Relaxed structures: UNCl

In UNCl, every U atom was replaced by Zr or Re. Each began in the structure of UNCl, and the atoms and the lattice relaxed within its symmetry.

UNCl (P4/nmm), spin-polarized, relaxed in PBEsol (VASP):
{"group": "P4/nmm", "origin": 2, "cell": {"a": 3.812, "c": 6.967}, "sites": [["Cl", "2c", 0.25, 0.25, 0.3727], ["N", "2a", 0.25, 0.75, 0], ["U", "2c", 0.25, 0.25, 0.8349]]}

UNCl (P4/nmm), spin-polarized, relaxed in r2SCAN (VASP):
{"group": "P4/nmm", "origin": 2, "cell": {"a": 3.852, "c": 7.488}, "sites": [["Cl", "2c", 0.25, 0.25, 0.3608], ["N", "2a", 0.25, 0.75, 0], ["U", "2c", 0.25, 0.25, 0.8429]]}

ZrNCl (P4/nmm), unstable to distortion according to a learned potential, relaxed in PBEsol (VASP):
{"group": "P4/nmm", "origin": 2, "cell": {"a": 3.645, "c": 7.648}, "sites": [["Cl", "2c", 0.25, 0.25, 0.3401], ["N", "2a", 0.25, 0.75, 0], ["Zr", "2c", 0.25, 0.25, 0.8649]]}

ZrNCl (P4/nmm), unstable to distortion according to a learned potential, relaxed in r2SCAN (VASP):
{"group": "P4/nmm", "origin": 2, "cell": {"a": 3.672, "c": 7.865}, "sites": [["Cl", "2c", 0.25, 0.25, 0.3346], ["N", "2a", 0.25, 0.75, 0], ["Zr", "2c", 0.25, 0.25, 0.8687]]}

ReNCl (P4/nmm), spin-polarized, unstable to distortion according to a learned potential, relaxed in r2SCAN (VASP) (doubtful):
{"group": "P4/nmm", "origin": 2, "cell": {"a": 3.411, "c": 8.173}, "sites": [["Cl", "2c", 0.25, 0.25, 0.3193], ["N", "2a", 0.25, 0.75, 0], ["Re", "2c", 0.25, 0.25, 0.8674]]}

ZrNCl (P4/nmm), held on the lattice of UNCl, relaxed in PBEsol (VASP):
{"group": "P4/nmm", "origin": 2, "cell": {"a": 3.812, "c": 6.967}, "sites": [["Cl", "2c", 0.25, 0.25, 0.3623], ["N", "2a", 0.25, 0.75, 0], ["Zr", "2c", 0.25, 0.25, 0.8612]]}

ZrNCl (P4/nmm), held on the lattice of UNCl, relaxed in r2SCAN (VASP):
{"group": "P4/nmm", "origin": 2, "cell": {"a": 3.852, "c": 7.488}, "sites": [["Cl", "2c", 0.25, 0.25, 0.3419], ["N", "2a", 0.25, 0.75, 0], ["Zr", "2c", 0.25, 0.25, 0.8728]]}
